Relaxed structures: YTaO4

Shear strain was applied to YTaO4 between [001] and [010]. The strain is the decrease of the right angle between them, in hundredths of a radian. Indices refer to the conventional cell of the ordered crystal (P21). Only the atoms relaxed in the strained cells.

YTaO4 (P21), +1.12% shear strain between [001] and [010], relaxed in PBEsol (Quantum ESPRESSO):
12
Lattice="-0.6799 -0.0038 -5.0877 0.029 5.1778 0 5.333 0.0299 0" pbc="T T T"
O 1.724 3.53 -4.867
O 4.239 4.632 -4.42
Y -0.289 2.671 -3.7
Ta 2.433 4.915 -3.66
O 1.18 1.142 -2.841
O 3.549 1.295 -2.696
O 1.126 3.855 -2.401
O 3.5 3.759 -2.238
Y 4.958 0.12 -1.383
Ta 2.26 2.335 -1.43
O 0.455 2.025 -0.668
O 2.959 0.945 -0.222

YTaO4 (P21), +2.25% shear strain between [001] and [010], relaxed in PBEsol (Quantum ESPRESSO):
12
Lattice="-0.6799 -0.0076 -5.0877 0.0583 5.1778 0 5.333 0.06 0" pbc="T T T"
O 1.746 3.542 -4.869
O 4.266 4.654 -4.42
Y -0.274 2.665 -3.698
Ta 2.46 4.924 -3.662
O 1.187 1.141 -2.837
O 3.554 1.322 -2.7
O 1.144 3.854 -2.406
O 3.52 3.786 -2.235
Y 4.959 0.151 -1.38
Ta 2.272 2.352 -1.43
O 0.467 2.03 -0.667
O 2.966 0.961 -0.222

YTaO4 (P21), +3.38% shear strain between [001] and [010], relaxed in PBEsol (Quantum ESPRESSO):
12
Lattice="-0.6799 -0.0115 -5.0877 0.0875 5.1778 0 5.333 0.0901 0" pbc="T T T"
O 1.768 3.553 -4.871
O 4.294 4.676 -4.42
Y -0.259 2.659 -3.695
Ta 2.488 4.933 -3.664
O 1.194 1.141 -2.832
O 3.559 1.349 -2.703
O 1.162 3.853 -2.412
O 3.541 3.813 -2.232
Y 4.96 0.182 -1.378
Ta 2.285 2.369 -1.43
O 0.479 2.035 -0.667
O 2.973 0.977 -0.222
